Computed properties of Sn3CGe2 (Cm)

Sn3CGe2 was modelled from Si3CGe2 (Cm; itself made from SiGe by substitution) by replacing Si by Sn.

Structure relaxed by PBEsol in a DFT program. Relaxed separately: the machine-learned potential PET-MAD-S 1.6 and r2SCAN.

Computing times, on virtual CPUs of a shared Intel Xeon (Granite Rapids) server
Method | k-points | One run
PBEsol | 8×8×8 | 3.8 min on 6 CPUs
r2SCAN | 8×8×8 | 1.9 min on 8 CPUs
PET-MAD-S 1.6 | n/a | under 1 s on 1 CPU
One run is the wall time to compute the 12-atom cell from scratch, at fixed geometry with those k-points, plus any analysis of its bands, orbitals and charges, which differs between methods.

The density of states is a broadened average over interpolated bands, and can be 20% or more from the value at the Fermi level itself. The formation energy's elemental references include diamond-cubic C.

Property | Method and value
Formation energy (eV/atom) | PBEsol gives 0.439, PET-MAD-S 1.6 gives 0.424, r2SCAN gives 0.436
Volume per atom (Å³) | PBEsol gives 23.87, PET-MAD-S 1.6 gives 24.01, r2SCAN gives 24.11
Bulk modulus (GPa) | PET-MAD-S 1.6 gives 65
Density of states within 0.4 eV of E_F (states/eV per atom) | PBEsol gives 0.17, r2SCAN gives 0.12

It has no band gap in PBEsol, and the states at the Fermi level are mainly Ge p and Sn p.

At 0 K, PET-MAD-S 1.6 finds no imaginary vibration in a supercell of 24 atoms. In PBEsol it is unstable against its elements.

{"space_group": "Cm (No. 8)", "abc_angstrom": [13.561, 4.033, 11.597], "angles": [90, 115.37, 90], "sites": [["C", "2a", 0.4949, 0, 0.1092], ["C", "2a", 0.8408, 0, 0.8098], ["Sn", "2a", 0.9874, 0, 0.0018], ["Sn", "2a", 0.6431, 0, 0.299], ["Sn", "2a", 0.9909, 0, 0.4984], ["Sn", "2a", 0.3383, 0, 0.7048], ["Sn", "2a", 0.6879, 0, 0.8338], ["Sn", "2a", 0.3533, 0, 0.1557], ["Ge", "2a", 0.1674, 0, 0.4595], ["Ge", "2a", 0.5009, 0, 0.6392], ["Ge", "2a", 0.1665, 0, 0.9598], ["Ge", "2a", 0.8286, 0, 0.279]]}